Relaxed structures: CsRbNaYCl6

Biaxial strain was applied to CsRbNaYCl6 in the (001) plane. Positive strain is tensile. The atoms and the rest of the lattice relaxed, so that the only stress is the imposed one.

CsRbNaYCl6 (F-43m), relaxed in LDA (SIESTA):
{"group": "F-43m", "cell": {"a": 10.296}, "sites": [["Cl", "24f", 0, 0, 0.2485], ["Cs", "4d", 0.25, 0.25, 0.75], ["Na", "4b", 0, 0, 0.5], ["Rb", "4c", 0.25, 0.25, 0.25], ["Y", "4a", 0, 0, 0]]}

CsRbNaYCl6 (F-43m), -0.8% biaxial strain in the (001) plane, relaxed in PBEsol (VASP):
{"group": "I-4m2", "cell": {"a": 7.442, "c": 10.645}, "sites": [["Cl", "4e", 0, 0, 0.2444], ["Cl", "8g", 0.2461, 0.2461, 0], ["Cs", "2c", 0, 0.5, 0.25], ["Na", "2b", 0, 0, 0.5], ["Rb", "2d", 0, 0.5, 0.75], ["Y", "2a", 0, 0, 0]]}

CsRbNaYCl6 (F-43m), -0.8% biaxial strain in the (001) plane, relaxed in r2SCAN (GPAW):
{"group": "I-4m2", "cell": {"a": 7.49, "c": 10.716}, "sites": [["Cl", "4e", 0, 0, 0.2447], ["Cl", "8g", 0.2464, 0.2464, 0], ["Cs", "2c", 0, 0.5, 0.25], ["Na", "2b", 0, 0, 0.5], ["Rb", "2d", 0, 0.5, 0.75], ["Y", "2a", 0, 0, 0]]}

CsRbNaYCl6 (F-43m), -0.8% biaxial strain in the (001) plane, relaxed in LDA (SIESTA):
{"group": "I-4m2", "cell": {"a": 7.222, "c": 10.328}, "sites": [["Cl", "4e", 0, 0, 0.2481], ["Cl", "8g", 0.2494, 0.2494, 0], ["Cs", "2c", 0, 0.5, 0.25], ["Na", "2b", 0, 0, 0.5], ["Rb", "2d", 0, 0.5, 0.75], ["Y", "2a", 0, 0, 0]]}

CsRbNaYCl6 (F-43m), -1.6% biaxial strain in the (001) plane, relaxed in PBEsol (VASP):
{"group": "I-4m2", "cell": {"a": 7.382, "c": 10.685}, "sites": [["Cl", "4e", 0, 0, 0.2439], ["Cl", "8g", 0.2471, 0.2471, 0], ["Cs", "2c", 0, 0.5, 0.25], ["Na", "2b", 0, 0, 0.5], ["Rb", "2d", 0, 0.5, 0.75], ["Y", "2a", 0, 0, 0]]}

CsRbNaYCl6 (F-43m), -1.6% biaxial strain in the (001) plane, relaxed in r2SCAN (GPAW):
{"group": "I-4m2", "cell": {"a": 7.43, "c": 10.756}, "sites": [["Cl", "4e", 0, 0, 0.2442], ["Cl", "8g", 0.2474, 0.2474, 0], ["Cs", "2c", 0, 0.5, 0.25], ["Na", "2b", 0, 0, 0.5], ["Rb", "2d", 0, 0.5, 0.75], ["Y", "2a", 0, 0, 0]]}

CsRbNaYCl6 (F-43m), -1.6% biaxial strain in the (001) plane, relaxed in LDA (SIESTA):
{"group": "I-4m2", "cell": {"a": 7.164, "c": 10.362}, "sites": [["Cl", "4e", 0, 0, 0.2478], ["Cl", "8g", 0.2497, 0.2497, 0.5], ["Cs", "2c", 0, 0.5, 0.25], ["Na", "2b", 0, 0, 0.5], ["Rb", "2d", 0, 0.5, 0.75], ["Y", "2a", 0, 0, 0]]}

CsRbNaYCl6 (F-43m), -2.4% biaxial strain in the (001) plane, relaxed in PBEsol (VASP):
{"group": "I-4m2", "cell": {"a": 7.322, "c": 10.725}, "sites": [["Cl", "4e", 0, 0, 0.2433], ["Cl", "8g", 0.2481, 0.2481, 0], ["Cs", "2c", 0, 0.5, 0.25], ["Na", "2b", 0, 0, 0.5], ["Rb", "2d", 0, 0.5, 0.75], ["Y", "2a", 0, 0, 0]]}

CsRbNaYCl6 (F-43m), -2.4% biaxial strain in the (001) plane, relaxed in r2SCAN (GPAW):
{"group": "I-4m2", "cell": {"a": 7.37, "c": 10.798}, "sites": [["Cl", "4e", 0, 0, 0.2437], ["Cl", "8g", 0.2484, 0.2484, 0], ["Cs", "2c", 0, 0.5, 0.25], ["Na", "2b", 0, 0, 0.5], ["Rb", "2d", 0, 0.5, 0.75], ["Y", "2a", 0, 0, 0]]}

CsRbNaYCl6 (F-43m), -2.4% biaxial strain in the (001) plane, relaxed in LDA (SIESTA):
{"group": "I-4m2", "cell": {"a": 7.106, "c": 10.398}, "sites": [["Cl", "4e", 0, 0, 0.2474], ["Cl", "8g", 0.2489, 0.2489, 0.5], ["Cs", "2c", 0, 0.5, 0.25], ["Na", "2b", 0, 0, 0.5], ["Rb", "2d", 0, 0.5, 0.75], ["Y", "2a", 0, 0, 0]]}

CsRbNaYCl6 (F-43m), -2.4% biaxial strain in the (001) plane, other dimensions held, relaxed in PBEsol (VASP):
{"group": "I-4m2", "cell": {"a": 7.322, "c": 10.609}, "sites": [["Cl", "4e", 0, 0, 0.2449], ["Cl", "8g", 0.2481, 0.2481, 0], ["Cs", "2c", 0, 0.5, 0.25], ["Na", "2b", 0, 0, 0.5], ["Rb", "2d", 0, 0.5, 0.75], ["Y", "2a", 0, 0, 0]]}

CsRbNaYCl6 (F-43m), -2.4% biaxial strain in the (001) plane, other dimensions held, relaxed in r2SCAN (GPAW):
{"group": "I-4m2", "cell": {"a": 7.37, "c": 10.678}, "sites": [["Cl", "4e", 0, 0, 0.2452], ["Cl", "8g", 0.2483, 0.2483, 0], ["Cs", "2c", 0, 0.5, 0.25], ["Na", "2b", 0, 0, 0.5], ["Rb", "2d", 0, 0.5, 0.75], ["Y", "2a", 0, 0, 0]]}

CsRbNaYCl6 (F-43m), -2.4% biaxial strain in the (001) plane, other dimensions held, relaxed in LDA (SIESTA):
{"group": "I-4m2", "cell": {"a": 7.106, "c": 10.296}, "sites": [["Cl", "4e", 0, 0, 0.2485], ["Cl", "8g", 0.2489, 0.2489, 0.5], ["Cs", "2c", 0, 0.5, 0.25], ["Na", "2b", 0, 0, 0.5], ["Rb", "2d", 0, 0.5, 0.75], ["Y", "2a", 0, 0, 0]]}
